Relaxed structures: MgCdZn2O4

Films of MgCdZn2O4 with (010) faces were cut to different thicknesses. Each has the bulk's composition, and bare surfaces. Indices refer to the conventional cell of the ordered crystal (Amm2). The in-plane lattice was held at the bulk's, and all atoms relaxed.

The (010) surface of MgCdZn2O4 (Amm2), 4.0 Å film, relaxed in PBE (VASP):
8
Lattice="8.3693 0 0 0 3.3545 0 0 0 16.0055" pbc="T T F"
Zn 8.251 0 6.64
O 4.374 1.677 6.581
O 1.27 0 8.003
O 6.843 0 8.003
Cd 2.796 1.677 8.003
Mg 5.688 1.677 8.003
Zn 8.251 0 9.365
O 4.374 1.677 9.425

The (010) surface of MgCdZn2O4 (Amm2), 8.0 Å film, relaxed in PBE (VASP):
16
Lattice="8.3693 0 0 0 3.3545 0 0 0 20.0026" pbc="T T F"
O 1.278 0 5.93
Cd 2.742 1.677 6.051
O 4.729 1.677 6.34
Zn 8.117 0 6.824
Mg 5.583 1.677 8.002
O 6.836 0 8.151
O 4.509 1.677 9.671
Zn 8.054 0 9.765
Zn 3.869 0 10.237
O 0.324 1.677 10.331
O 2.651 0 11.852
Mg 1.398 1.677 12
Zn 3.932 0 13.178
O 0.544 1.677 13.662
Cd 6.926 1.677 13.952
O 5.463 0 14.073

The (010) surface of MgCdZn2O4 (Amm2), 12.0 Å film, relaxed in PBE (VASP):
24
Lattice="8.3693 0 0 0 3.3545 0 0 0 23.9997" pbc="T T F"
O 4.694 1.677 6.562
Zn 7.907 0 6.848
Cd 2.794 1.677 7.438
O 1.271 0 7.65
Mg 5.631 1.677 8.258
O 6.772 0 8.38
Zn 0.189 0 9.482
O 4.106 1.677 9.525
O 0.28 1.677 10.496
Zn 4.057 0 10.556
O 2.623 0 12
O 5.523 0 12
Mg 1.628 1.677 12
Cd 6.885 1.677 12
Zn 4.057 0 13.444
O 0.28 1.677 13.504
Zn 0.189 0 14.518
O 4.106 1.677 14.475
O 6.772 0 15.619
Mg 5.631 1.677 15.742
O 1.271 0 16.35
Cd 2.794 1.677 16.562
Zn 7.907 0 17.151
O 4.694 1.677 17.438
